Relaxed structures: Ti5Ge3

A uniaxial stress strained Ti5Ge3 along [0001]. Positive strain is tensile. The atoms and the rest of the lattice relaxed, so that the only stress is the imposed one.

Ti5Ge3 (P63/mcm), -3% uniaxial strain along [0001], relaxed in PBEsol (Quantum ESPRESSO):
{"group": "P6_3/mcm", "cell": {"a": 7.528, "c": 4.994}, "sites": [["Ge", "6g", 0, 0.3902, 0.75], ["Ti", "4d", "1/3", "2/3", 0], ["Ti", "6g", 0, 0.248, 0.25]]}

Ti5Ge3 (P63/mcm), -1.5% uniaxial strain along [0001], relaxed in PBEsol (Quantum ESPRESSO):
{"group": "P6_3/mcm", "cell": {"a": 7.512, "c": 5.072}, "sites": [["Ge", "6g", 0, 0.39, 0.75], ["Ti", "4d", "1/3", "2/3", 0], ["Ti", "6g", 0, 0.2492, 0.25]]}

Ti5Ge3 (P63/mcm), +1.5% uniaxial strain along [0001], relaxed in PBEsol (Quantum ESPRESSO):
{"group": "P6_3/mcm", "cell": {"a": 7.481, "c": 5.226}, "sites": [["Ge", "6g", 0, 0.3899, 0.75], ["Ti", "4d", "1/3", "2/3", 0], ["Ti", "6g", 0, 0.2512, 0.25]]}

Ti5Ge3 (P63/mcm), +3% uniaxial strain along [0001], relaxed in PBEsol (Quantum ESPRESSO):
{"group": "P6_3/mcm", "cell": {"a": 7.466, "c": 5.303}, "sites": [["Ge", "6g", 0, 0.3899, 0.75], ["Ti", "4d", "1/3", "2/3", 0], ["Ti", "6g", 0, 0.252, 0.25]]}

Ti5Ge3 (P63/mcm), +3% uniaxial strain along [0001], other dimensions held, relaxed in PBEsol (Quantum ESPRESSO):
{"group": "P6_3/mcm", "cell": {"a": 7.496, "c": 5.303}, "sites": [["Ge", "6g", 0, 0.3896, 0.75], ["Ti", "4d", "1/3", "2/3", 0], ["Ti", "6g", 0, 0.2524, 0.25]]}
